Trigonal Sn2TeMoS8 from first principles

Sn2TeMoS8 was modelled from Sn2WMoS8 (P3m1; itself made from MoS2 by substitution) by replacing W by Te.

Method
Our DFT code relaxed the cell in r2SCAN+rVV10, with our DFT code's soft PAW datasets, plane waves to 500 eV, Gaussian smearing of 0.1 eV. A copy was also relaxed with rVV10 (our DFT code).

Computing times, on virtual CPUs of a shared AMD EPYC server
Method | k-points | One run
r2SCAN+rVV10 (our DFT code) | 10×10×1 | 48 s on 1 CPU
rVV10 (our DFT code) | 10×10×1 | 32 s on 1 CPU
r2SCAN (VASP) | 10×10×1 | not given
mTASK (VASP) | 10×10×1 | not given
HSE06 (VASP) | 10×10×1 | not given
HSE06 (our DFT code) | 10×10×1 | 59 s on 4 CPUs
One run is the wall time to compute the 12-atom cell from scratch, at fixed geometry with those k-points, plus any analysis of its bands, orbitals and charges, which differs between methods. HSE06 (VASP) takes its exact exchange from every second k-point along each axis.

A machine-learned potential finds that this structure, once disturbed, distorts and gains at least 170 meV per atom. The formation energy's elemental references include the S8 molecule.

Structure
The crystal is trigonal (P3m1). Its primitive cell in POSCAR format:
Sn2TeMoS8
1.0
3.4844 0 0
-1.7422 3.0176 0
0 0 24.8429
S Mo Sn Te
8 1 2 1
Direct
0 0 0.3131
0.6667 0.3333 0.1939
0 0 0.443
0.6667 0.3333 0.0516
0 0 0.8121
0.6667 0.3333 0.6929
0 0 0.9303
0.6667 0.3333 0.5631
0.6667 0.3333 0.8712
0.6667 0.3333 0.3781
0 0 0.628
0 0 0.1227

Stability
At 0 K, r2SCAN+rVV10 finds it unstable, with imaginary vibration at the zone centre (down to 83i cm⁻¹).

Properties
Property | Method and value
Formation energy (eV/atom) | r2SCAN+rVV10 gives −0.258, rVV10 gives −0.221
Volume per atom (Å³) | r2SCAN+rVV10 gives 21.77, rVV10 gives 22.36
Highest TO phonon at Γ (cm⁻¹) | r2SCAN+rVV10 gives 398, rVV10 gives 358

It has no band gap in r2SCAN+rVV10. The hybrid r2SCANh in the program VASP has no result, as it ends with partly filled bands, in which exact exchange at long range can trap a run. The hybrid r2SCANh+SOC in our DFT code has no result, as it ends with partly filled bands, in which exact exchange at long range can trap a run.